Monoclinic Ga2AlB3N2As4 from first principles

This crystal was derived from GaB2NAs2 (P3m1; itself made from BAs by substitution) by replacing 25% of the B by Al in an ordered pattern.

Method
We optimised the atoms and lattice with plane-wave PBEsol, keeping the symmetry. For comparison we relaxed it with the machine-learned potential PET-MAD-S 1.6 and r2SCAN.

Computing times, on virtual CPUs of a shared AMD EPYC server
Method | k-points | One run
PBEsol | 10×10×10 | 2.4 min on 2 CPUs
r2SCAN | 10×10×10 | 3 min on 2 CPUs
HSE06 | 10×10×10 | 2.3 min on 16 CPUs
PET-MAD-S 1.6 | n/a | under 1 s on 1 CPU
One run is the wall time to compute the 12-atom cell from scratch, at fixed geometry with those k-points, plus any analysis of its bands, orbitals and charges, which differs between methods.

Structure
The crystal is monoclinic (Cm). Its primitive cell in POSCAR format:
Ga2AlB3N2As4
1.0
-3.4035 0 0
0 6.005 0.0158
1.7018 -3.025 -8.496
Al B N Ga As
1 3 2 2 4
Direct
0.8836 0.883 0.7672
0.3809 0.3781 0.7618
0.5602 0.8912 0.1204
0.0591 0.3947 0.1183
0.6506 0.9775 0.3012
0.1513 0.4902 0.3026
0.1855 0.8538 0.371
0.6881 0.3523 0.3761
0.0212 0.023 0.0424
0.5085 0.5073 0.017
0.3264 0.0233 0.6529
0.8345 0.4754 0.669

Al has 4 As at 2.29 to 2.34 Å; Ga has 1 As at 2.40 to 2.49 and 3 N at 2.04 to 2.12 Å.

Stability
At 0 K, PET-MAD-S 1.6 finds no imaginary vibration in a supercell of 24 atoms. Its PBEsol energy of mixing from GaB2NAs2 and GaAl2NAs2 in the P3m1 structure is +98 meV/atom.

Properties
Formation energy (eV/atom): PBEsol gives −0.120, PET-MAD-S 1.6 gives −0.182, r2SCAN gives −0.186
Volume per atom (Å³): PBEsol gives 14.46, PET-MAD-S 1.6 gives 14.46, r2SCAN gives 14.56
Bulk modulus (GPa): PET-MAD-S 1.6 gives 116

It has no band gap in PBEsol.